Computed properties of MgGeZn4O6 (P3m1)

This crystal was built from MgCdZn4O6 (P3m1; itself made from ZnO by substitution) by replacing Cd by Ge.

We optimised the atoms and lattice with plane-wave PBE in VASP, keeping the symmetry. For comparison we relaxed it with the machine-learned potential MACE-MPA-0.

Computing times, on virtual CPUs of a shared server
Method | k-points | One run
PBE (VASP) | 12×12×2 | 2.5 min on 2 CPUs
MACE-MPA-0 | n/a | under 1 s on 1 CPU
One run is the wall time to compute the 12-atom cell from scratch, at fixed geometry with those k-points, plus any analysis of its bands, orbitals and charges, which differs between methods.

A machine-learned potential finds that this structure, once disturbed, distorts and gains at least 39 meV per atom.

The crystal is trigonal (P3m1). Its primitive cell in POSCAR format:
MgGeZn4O6
1.0
3.3092 0 0
-1.6546 2.8659 0
0 0 16.4554
O Mg Zn Ge
6 1 4 1
Direct
0.6667 0.3333 0.3066
0.3333 0.6667 0.1479
0.6667 0.3333 0.6245
0.3333 0.6667 0.4657
0.6667 0.3333 0.9395
0.3333 0.6667 0.779
0.3333 0.6667 0.6561
0.6667 0.3333 0.1828
0.6667 0.3333 0.501
0.3333 0.6667 0.3415
0.6667 0.3333 0.815
0.3333 0.6667 0.0011

Mg has 4 O at 1.98 to 2.02 Å; Zn has 4 O at 1.99 to 2.05 Å; Ge has 4 O at 2.16 to 2.41 Å.

Property | Method and value
Band gap (eV) | PBE gives 0.56
Formation energy (eV/atom) | PBE gives −1.500, MACE-MPA-0 gives −1.638
Volume per atom (Å³) | PBE gives 13.01, MACE-MPA-0 gives 13.10
Harmonic-mean electron mass (m_e) | PBE gives 0.234
Harmonic-mean hole mass (m_e) | PBE gives 3.08

In PBE the gap is indirect; the valence edge is mainly O p and Ge s; the conduction edge is mainly Zn s and O s.

At 0 K, MACE-MPA-0 finds it unstable, with imaginary vibration in a supercell of 48 atoms (down to 69i cm⁻¹).